Relaxed structures: KTlO2

In KTlO2, one O atom in 26 was replaced by H or S. All runs used one cell of 52 atoms, in which the atoms and the lattice relaxed.

KTlO2 (R-3m), relaxed in r2SCAN:
{"group": "R-3m", "cell": {"a": 3.449, "c": 18.302}, "sites": [["K", "3a", 0, 0, 0], ["O", "6c", 0, 0, 0.232], ["Tl", "3b", 0, 0, 0.5]]}

KTlO2 (R-3m), relaxed in r2SCAN+D3(BJ)-ATM:
{"group": "R-3m", "cell": {"a": 3.44, "c": 18.225}, "sites": [["K", "3a", 0, 0, 0], ["O", "6c", 0, 0, 0.2322], ["Tl", "3b", 0, 0, 0.5]]}

H substituting for O in KTlO2 (R-3m), 1 in 26, relaxed in r2SCAN:
{"group": "R3", "cell": {"a": 12.5, "c": 18.291}, "sites": [["H", "3a", 0, 0, 0.1565], ["K", "3a", 0, 0, 0.3853], ["K", "9b", 0.0266, 0.5905, 0.0518], ["K", "9b", 0.0513, 0.1794, 0.7181], ["K", "9b", 0.1033, 0.3595, 0.0514], ["K", "9b", 0.1829, 0.1305, 0.0488], ["O", "3a", 0, 0, 0.6174], ["O", "9b", 0.0254, 0.5918, 0.2832], ["O", "9b", 0.0292, 0.5899, 0.8191], ["O", "9b", 0.0513, 0.1799, 0.4863], ["O", "9b", 0.0514, 0.1801, 0.9497], ["O", "9b", 0.1022, 0.36, 0.2845], ["O", "9b", 0.1049, 0.3626, 0.819], ["O", "9b", 0.1753, 0.1252, 0.2813], ["O", "9b", 0.1799, 0.1287, 0.8189], ["Tl", "3a", 0, 0, 0.8839], ["Tl", "9b", 0.0253, 0.5893, 0.5506], ["Tl", "9b", 0.053, 0.1858, 0.2201], ["Tl", "9b", 0.104, 0.3592, 0.5511], ["Tl", "9b", 0.1785, 0.1277, 0.5518]]}

H substituting for O in KTlO2 (R-3m), 1 in 26, relaxed in PBEsol:
{"group": "R3", "cell": {"a": 12.485, "c": 18.168}, "sites": [["H", "3a", 0, 0, 0.9272], ["K", "3a", 0, 0, 0.1545], ["K", "9b", 0.0264, 0.5903, 0.821], ["K", "9b", 0.0512, 0.1793, 0.4872], ["K", "9b", 0.1032, 0.3594, 0.8206], ["K", "9b", 0.183, 0.1305, 0.818], ["O", "3a", 0, 0, 0.387], ["O", "9b", 0.0254, 0.5916, 0.0529], ["O", "9b", 0.0291, 0.59, 0.5877], ["O", "9b", 0.0513, 0.1799, 0.2549], ["O", "9b", 0.0514, 0.18, 0.7196], ["O", "9b", 0.1022, 0.3598, 0.0541], ["O", "9b", 0.1049, 0.3625, 0.5877], ["O", "9b", 0.1756, 0.1255, 0.051], ["O", "9b", 0.1798, 0.1287, 0.5876], ["Tl", "3a", 0, 0, 0.6532], ["Tl", "9b", 0.0253, 0.5893, 0.3199], ["Tl", "9b", 0.053, 0.1857, 0.9892], ["Tl", "9b", 0.104, 0.3593, 0.3203], ["Tl", "9b", 0.1785, 0.1277, 0.3209]]}

H substituting for O in KTlO2 (R-3m), 1 in 26, relaxed in r2SCAN+D3(BJ)-ATM:
{"group": "R3", "cell": {"a": 12.466, "c": 18.212}, "sites": [["H", "3a", 0, 0, 0.9258], ["K", "3a", 0, 0, 0.1546], ["K", "9b", 0.0267, 0.5905, 0.821], ["K", "9b", 0.0514, 0.1795, 0.4873], ["K", "9b", 0.1033, 0.3596, 0.8206], ["K", "9b", 0.1826, 0.1303, 0.8182], ["O", "3a", 0, 0, 0.3869], ["O", "9b", 0.0253, 0.5917, 0.0527], ["O", "9b", 0.0292, 0.59, 0.588], ["O", "9b", 0.0513, 0.1799, 0.2552], ["O", "9b", 0.0514, 0.1801, 0.7193], ["O", "9b", 0.1022, 0.3599, 0.0539], ["O", "9b", 0.105, 0.3626, 0.588], ["O", "9b", 0.1754, 0.1252, 0.0508], ["O", "9b", 0.1799, 0.1287, 0.5879], ["Tl", "3a", 0, 0, 0.6531], ["Tl", "9b", 0.0254, 0.5893, 0.3199], ["Tl", "9b", 0.053, 0.1856, 0.9892], ["Tl", "9b", 0.1039, 0.3592, 0.3203], ["Tl", "9b", 0.1785, 0.1277, 0.3211]]}

H substituting for O in KTlO2 (R-3m), 1 in 26, relaxed in HSE06:
{"group": "R3", "cell": {"a": 12.453, "c": 18.351}, "sites": [["H", "3a", 0, 0, 0.9238], ["K", "3a", 0, 0, 0.1546], ["K", "9b", 0.0265, 0.5903, 0.8212], ["K", "9b", 0.0514, 0.1793, 0.4874], ["K", "9b", 0.1029, 0.3593, 0.8209], ["K", "9b", 0.1828, 0.1306, 0.818], ["O", "3a", 0, 0, 0.3854], ["O", "9b", 0.0254, 0.5924, 0.0512], ["O", "9b", 0.0292, 0.5895, 0.5896], ["O", "9b", 0.0514, 0.1803, 0.7177], ["O", "9b", 0.0514, 0.1799, 0.2569], ["O", "9b", 0.1023, 0.3606, 0.0527], ["O", "9b", 0.1051, 0.363, 0.5896], ["O", "9b", 0.1743, 0.1244, 0.0488], ["O", "9b", 0.18, 0.1287, 0.5894], ["Tl", "3a", 0, 0, 0.6533], ["Tl", "9b", 0.0251, 0.5891, 0.3197], ["Tl", "9b", 0.0532, 0.1864, 0.9896], ["Tl", "9b", 0.1043, 0.3592, 0.3205], ["Tl", "9b", 0.1784, 0.1276, 0.3212]]}

S substituting for O in KTlO2 (R-3m), 1 in 26, relaxed in r2SCAN:
{"group": "R3", "cell": {"a": 12.515, "c": 18.467}, "sites": [["K", "3a", 0, 0, 0.1534], ["K", "9b", 0.0257, 0.5876, 0.8218], ["K", "9b", 0.0484, 0.1763, 0.4874], ["K", "9b", 0.1015, 0.3529, 0.8224], ["K", "9b", 0.1921, 0.7232, 0.4792], ["O", "3a", 0, 0, 0.3844], ["O", "9b", 0.0224, 0.5893, 0.5904], ["O", "9b", 0.0305, 0.591, 0.0501], ["O", "9b", 0.0479, 0.1788, 0.2548], ["O", "9b", 0.0511, 0.1791, 0.7183], ["O", "9b", 0.0987, 0.355, 0.5901], ["O", "9b", 0.1021, 0.3608, 0.0543], ["O", "9b", 0.1786, 0.1297, 0.589], ["O", "9b", 0.1835, 0.1311, 0.0551], ["S", "3a", 0, 0, 0.9131], ["Tl", "3a", 0, 0, 0.655], ["Tl", "9b", 0.0243, 0.5882, 0.3199], ["Tl", "9b", 0.054, 0.1891, 0.9935], ["Tl", "9b", 0.1045, 0.3598, 0.3192], ["Tl", "9b", 0.1775, 0.1278, 0.3192]]}

S substituting for O in KTlO2 (R-3m), 1 in 26, relaxed in PBEsol:
{"group": "R3", "cell": {"a": 12.503, "c": 18.336}, "sites": [["K", "3a", 0, 0, 0.1533], ["K", "9b", 0.0258, 0.5878, 0.8218], ["K", "9b", 0.0487, 0.1766, 0.4875], ["K", "9b", 0.1017, 0.3535, 0.8224], ["K", "9b", 0.193, 0.7227, 0.479], ["O", "3a", 0, 0, 0.3851], ["O", "9b", 0.0226, 0.5892, 0.5899], ["O", "9b", 0.0301, 0.591, 0.0508], ["O", "9b", 0.0483, 0.1789, 0.2544], ["O", "9b", 0.051, 0.1792, 0.7188], ["O", "9b", 0.099, 0.3554, 0.5895], ["O", "9b", 0.1023, 0.361, 0.0548], ["O", "9b", 0.1787, 0.1297, 0.5884], ["O", "9b", 0.1833, 0.1309, 0.0556], ["S", "3a", 0, 0, 0.913], ["Tl", "3a", 0, 0, 0.6547], ["Tl", "9b", 0.0242, 0.5881, 0.3199], ["Tl", "9b", 0.0539, 0.1889, 0.9932], ["Tl", "9b", 0.1044, 0.3598, 0.3193], ["Tl", "9b", 0.1775, 0.1278, 0.3193]]}

S substituting for O in KTlO2 (R-3m), 1 in 26, relaxed in r2SCAN+D3(BJ)-ATM:
{"group": "R3", "cell": {"a": 12.48, "c": 18.385}, "sites": [["K", "3a", 0, 0, 0.1534], ["K", "9b", 0.0256, 0.5876, 0.8218], ["K", "9b", 0.0485, 0.1763, 0.4874], ["K", "9b", 0.1014, 0.3529, 0.8224], ["K", "9b", 0.1918, 0.7233, 0.4794], ["O", "3a", 0, 0, 0.3846], ["O", "9b", 0.0225, 0.5893, 0.5901], ["O", "9b", 0.0307, 0.5913, 0.0503], ["O", "9b", 0.048, 0.1789, 0.2544], ["O", "9b", 0.051, 0.1791, 0.7187], ["O", "9b", 0.0989, 0.3551, 0.5898], ["O", "9b", 0.1021, 0.3609, 0.0545], ["O", "9b", 0.1786, 0.1296, 0.5888], ["O", "9b", 0.1834, 0.1311, 0.0554], ["S", "3a", 0, 0, 0.9128], ["Tl", "3a", 0, 0, 0.6552], ["Tl", "9b", 0.0243, 0.5883, 0.32], ["Tl", "9b", 0.0539, 0.1889, 0.9935], ["Tl", "9b", 0.1045, 0.3598, 0.3192], ["Tl", "9b", 0.1775, 0.1277, 0.3191]]}

S substituting for O in KTlO2 (R-3m), 1 in 26, relaxed in HSE06:
{"group": "R3", "cell": {"a": 12.465, "c": 18.517}, "sites": [["K", "3a", 0, 0, 0.1535], ["K", "9b", 0.0258, 0.5879, 0.8219], ["K", "9b", 0.0483, 0.1766, 0.4874], ["K", "9b", 0.1018, 0.3533, 0.8226], ["K", "9b", 0.1934, 0.7229, 0.4789], ["O", "3a", 0, 0, 0.3834], ["O", "9b", 0.0218, 0.5895, 0.5917], ["O", "9b", 0.0296, 0.5897, 0.0492], ["O", "9b", 0.0477, 0.1785, 0.2562], ["O", "9b", 0.0512, 0.1791, 0.717], ["O", "9b", 0.098, 0.3547, 0.5912], ["O", "9b", 0.1025, 0.3602, 0.0532], ["O", "9b", 0.1786, 0.1298, 0.59], ["O", "9b", 0.1837, 0.1312, 0.0538], ["S", "3a", 0, 0, 0.9143], ["Tl", "3a", 0, 0, 0.6545], ["Tl", "9b", 0.0245, 0.5882, 0.3198], ["Tl", "9b", 0.0543, 0.1892, 0.9934], ["Tl", "9b", 0.1044, 0.3598, 0.3192], ["Tl", "9b", 0.1774, 0.1282, 0.3194]]}
